Computed properties of TaRh2Zn (P4/mmm)

This crystal was modelled from MoRh2Zn (P4/mmm) by replacing Mo by Ta.

r2SCAN: meta-GGA DFT (our DFT code), gave the structure
HSE06: hybrid DFT (our DFT code), relaxed for itself

Computing times, on virtual CPUs of a shared AMD EPYC server
Method | k-points | One run
r2SCAN (our DFT code) | 14×14×6 | 39 s on 1 CPU
r2SCAN (VASP) | 14×14×6 | not given
r2SCAN+SOC (our DFT code) | 14×14×6 | 67 s on 1 CPU
HSE06 (our DFT code) | 11×11×5 | 24 s on 4 CPUs
HISS (our DFT code) | 11×11×5 | 26 s on 4 CPUs
One run is the wall time to compute the 4-atom cell from scratch, at fixed geometry with those k-points, plus any analysis of its bands, orbitals and charges, which differs between methods.

The plasma energy is the unscreened one, from the bands' slopes on the Fermi surface, which was sampled on a fine grid of its own, and not on the k-mesh. It is not the plasmon's energy, which is shifted by transitions between bands. Among metals that have been measured, Drude fits to optical data mostly come within 10% of such values for simple and noble metals. They are up to about 40% lower for transition metals and their compounds, and lower still for strongly correlated ones. The mean over directions is a root mean square. Spin-orbit coupling can matter with Ta: in tests on metals with 5d elements, it lowered the plasma energy by 5% typically and 17% at most. The product ρλ of resistivity and mean free path follows from the Fermi surface alone, which was sampled on a fine grid of its own, and not on the k-mesh. It assumes one mean free path λ for all electrons, and gives neither ρ nor λ by itself. The smaller it is, the less resistivity a thin film's or wire's surfaces add. As a guide to real films it is rough: among metals that have been measured, fits to resistivity against thickness match it for some, and are larger for most, at times tenfold. The mean over directions is a harmonic one. Spin-orbit coupling can matter with Ta: in tests on W and Pt, it raised ρλ by 10 to 25%. HSE06 tends to make a metal's bands too wide and its moments too large, so a GGA is often nearer to measurement.

data_TaRh2Zn
_symmetry_space_group_name_H-M 'P4/mmm'
_symmetry_Int_Tables_number 123
_cell_length_a 2.97
_cell_length_b 2.97
_cell_length_c 6.605
_cell_angle_alpha 90
_cell_angle_beta 90
_cell_angle_gamma 90
loop_
_atom_site_label
_atom_site_fract_x
_atom_site_fract_y
_atom_site_fract_z
Zn1 0 0 0.5
Ta1 0 0 0
Rh1 0.5 0.5 0.2613

At 0 K, PBEsol in our DFT code finds an imaginary vibration in a supercell of 200 atoms, which may only come from too few k-points, though vdW-DF2 in the program VASP finds no imaginary vibration at the zone centre.

Property | Method and value
Formation energy (eV/atom) | r2SCAN gives −0.539, HSE06 gives −0.658
Volume per atom (Å³) | r2SCAN gives 14.57, HSE06 gives 14.65
Drude plasma energy (mean over directions), in eV | r2SCAN gives 5.77
Resistivity times mean free path, ρλ (mean over directions), in 10⁻¹⁶ Ω m² | r2SCAN gives 8.36

It has no band gap in r2SCAN, and the states at the Fermi level are mainly Ta d and Rh d. It has none in HSE06 or HISS either. VdW-DF2 in the program VASP disagrees on the volume per atom, giving 16.20 Å³.